Crystal record: CoRu2Ni3Si6 (P4mm)

CoRu2Ni3Si6 was modelled from CoPt2Ni3Si6 (Pmm2; itself made from NiSi by substitution) by replacing Pt by Ru.

We optimised the atoms and lattice with plane-wave r2SCAN in VASP, keeping the symmetry. We then ran the hybrid HSE06 (VASP) on the result. For comparison we relaxed it with PBEsol (VASP) and the machine-learned potential MACE-MPA-0.

Computing times, on virtual CPUs of a shared Intel Xeon server
Method | k-points | One run
r2SCAN (VASP) | 10×10×2 | 4.2 min on 8 CPUs
PBEsol (VASP) | 10×10×2 | 1.8 min on 4 CPUs
HSE06 (VASP) | 10×10×2 | 19 min on 16 CPUs
MACE-MPA-0 | n/a | under 1 s on 1 CPU
One run is the wall time to compute the 12-atom cell from scratch, at fixed geometry with those k-points, plus any analysis of its bands, orbitals and charges, which differs between methods. HSE06 (VASP) takes its exact exchange from every second k-point along each axis.

The properties listed below are for a state with no moment on Co or Ni. HSE06 tends to make a metal's bands too wide and its moments too large, so a GGA is often nearer to measurement. The density of states is a broadened average over interpolated bands, and can be 20% or more from the value at the Fermi level itself.

The crystal is tetragonal, P4mm (No. 99), with a = 3.089 Å, c = 14.958 Å. Its sites are Si 1a (0, 0, 0.0411), 1b (1/2, 1/2, 0.2850), 1a (0, 0, 0.3836), 1b (1/2, 1/2, 0.6241), 1a (0, 0, 0.7249), 1b (1/2, 1/2, 0.9423); Co 1b (1/2, 1/2, 0.0924); Ni 1a (0, 0, 0.5724), 1a (0, 0, 0.8806), 1b (1/2, 1/2, 0.7832); Ru 1a (0, 0, 0.2177), 1b (1/2, 1/2, 0.4527).

At 0 K, MACE-MPA-0 finds no imaginary vibration in a supercell of 48 atoms.

Formation energy (eV/atom): r2SCAN gives −0.423, PBEsol gives −0.547, MACE-MPA-0 gives −0.456
Volume per atom (Å³): r2SCAN gives 11.89, PBEsol gives 11.84, MACE-MPA-0 gives 12.23
Bulk modulus (GPa): MACE-MPA-0 gives 173
Density of states within 0.4 eV of E_F (states/eV per atom): r2SCAN gives 0.41, HSE06 gives 0.22, PBEsol gives 0.46

It has no band gap in r2SCAN, and the states at the Fermi level are mainly Ru d and Co d. It has none in HSE06 either. VdW-DF2 in the program VASP disagrees on the formation energy, giving −0.138 eV/atom.